Relaxed structures: CsPbI3

In CsPbI3, a fraction x of the I atoms was replaced by Br. Every composition used one cell of 10 atoms with 6 of these sites, and the atoms and the lattice relaxed.

CsPbI3 (Cmcm), relaxed in r2SCAN (VASP):
{"group": "Cmcm", "cell": {"a": 4.783, "b": 15.841, "c": 12.408}, "sites": [["Cs", "4c", 0, 0.251, 0.75], ["I", "4c", 0, 0.0555, 0.25], ["I", "8f", 0, 0.3632, 0.0424], ["Pb", "4a", 0, 0, 0]]}

CsPbI3 (Cmcm), relaxed in PBEsol (VASP):
{"group": "Cmcm", "cell": {"a": 4.703, "b": 15.357, "c": 12.28}, "sites": [["Cs", "4c", 0, 0.2496, 0.75], ["I", "4c", 0, 0.0548, 0.25], ["I", "8f", 0, 0.3599, 0.0398], ["Pb", "4a", 0, 0, 0]]}

CsPbI3 (Cmcm), relaxed in LDA (GPAW):
{"group": "Cmcm", "cell": {"a": 4.628, "b": 14.847, "c": 12.143}, "sites": [["Cs", "4c", 0, 0.2472, 0.75], ["I", "4c", 0, 0.0543, 0.25], ["I", "8f", 0, 0.3564, 0.039], ["Pb", "4a", 0, 0, 0]]}

CsPbI3 (Cmcm), relaxed in BEEF-vdW (VASP):
{"group": "Cmcm", "cell": {"a": 4.895, "b": 16.367, "c": 12.574}, "sites": [["Cs", "4c", 0, 0.2523, 0.75], ["I", "4c", 0, 0.0587, 0.25], ["I", "8f", 0, 0.3663, 0.0456], ["Pb", "4a", 0, 0, 0]]}

CsPbI2Br (Cmc21), relaxed in r2SCAN (VASP):
{"group": "Cmc2_1", "cell": {"a": 4.656, "b": 15.148, "c": 12.468}, "sites": [["Br", "4a", 0, 0.3616, 0.4595], ["Cs", "4a", 0, 0.2405, 0.7564], ["I", "4a", 0, 0.0532, 0.2478], ["I", "4a", 0, 0.3626, 0.0377], ["Pb", "4a", 0, 0.0088, 0.9986]]}

CsPbI2Br (Cmc21), relaxed in PBEsol (VASP):
{"group": "Cmc2_1", "cell": {"a": 4.58, "b": 14.768, "c": 12.319}, "sites": [["Br", "4a", 0, 0.3584, 0.4608], ["Cs", "4a", 0, 0.2401, 0.7557], ["I", "4a", 0, 0.0529, 0.2488], ["I", "4a", 0, 0.3603, 0.0362], ["Pb", "4a", 0, 0.0092, 0.9984]]}

CsPbIBr2 (Cmc21), relaxed in PBEsol (VASP):
{"group": "Cmc2_1", "cell": {"a": 4.566, "b": 15.378, "c": 11.363}, "sites": [["Br", "4a", 0, 0.0619, 0.2469], ["Br", "4a", 0, 0.3583, 0.4535], ["Cs", "4a", 0, 0.2601, 0.7528], ["I", "4a", 0, 0.3729, 0.051], ["Pb", "4a", 0, 0.0129, 0.9958]]}

CsPbIBr2 (Cmc21), relaxed in LDA (GPAW):
{"group": "Cmc2_1", "cell": {"a": 4.486, "b": 14.794, "c": 11.265}, "sites": [["Br", "4a", 0, 0.0601, 0.2472], ["Br", "4a", 0, 0.3525, 0.4552], ["Cs", "4a", 0, 0.2585, 0.753], ["I", "4a", 0, 0.3697, 0.0494], ["Pb", "4a", 0, 0.0141, 0.9952]]}

CsPbIBr2 (Cmc21), relaxed in BEEF-vdW (VASP):
{"group": "Cmc2_1", "cell": {"a": 4.743, "b": 16.12, "c": 11.742}, "sites": [["Br", "4a", 0, 0.0626, 0.2447], ["Br", "4a", 0, 0.3629, 0.4511], ["Cs", "4a", 0, 0.2612, 0.7529], ["I", "4a", 0, 0.3756, 0.0527], ["Pb", "4a", 0, 0.0124, 0.9987]]}

Cs2Pb2IBr5 (Cm), relaxed in PBEsol (VASP):
{"group": "Cm", "cell": {"a": 14.992, "b": 4.509, "c": 11.419, "beta": 90.42}, "sites": [["Br", "2a", 0.0583, 0, 0.2499], ["Br", "2a", 0.1299, 0.5, 0.5466], ["Br", "2a", 0.1421, 0.5, 0.9539], ["Br", "2a", 0.3646, 0, 0.456], ["Br", "2a", 0.4403, 0.5, 0.7476], ["Cs", "2a", 0.2407, 0.5, 0.2606], ["Cs", "2a", 0.2528, 0, 0.7429], ["I", "2a", 0.3642, 0, 0.046], ["Pb", "2a", 0.0098, 0, 0.9964], ["Pb", "2a", 0.4974, 0.5, 0.5002]]}

CsPbBr3 (Cmcm), relaxed in r2SCAN (VASP):
{"group": "Cmcm", "cell": {"a": 4.512, "b": 14.825, "c": 11.615}, "sites": [["Br", "4c", 0, 0.0543, 0.25], ["Br", "8f", 0, 0.364, 0.0427], ["Cs", "4c", 0, 0.2518, 0.75], ["Pb", "4a", 0, 0, 0]]}

CsPbBr3 (Cmcm), relaxed in PBEsol (VASP):
{"group": "Cmcm", "cell": {"a": 4.453, "b": 14.559, "c": 11.481}, "sites": [["Br", "4c", 0, 0.0556, 0.25], ["Br", "8f", 0, 0.3624, 0.0423], ["Cs", "4c", 0, 0.2517, 0.75], ["Pb", "4a", 0, 0, 0]]}

CsPbBr3 (Cmcm), relaxed in LDA (GPAW):
{"group": "Cmcm", "cell": {"a": 4.382, "b": 13.837, "c": 11.436}, "sites": [["Br", "4c", 0, 0.051, 0.25], ["Br", "8f", 0, 0.3566, 0.0395], ["Cs", "4c", 0, 0.2488, 0.75], ["Pb", "4a", 0, 0, 0]]}
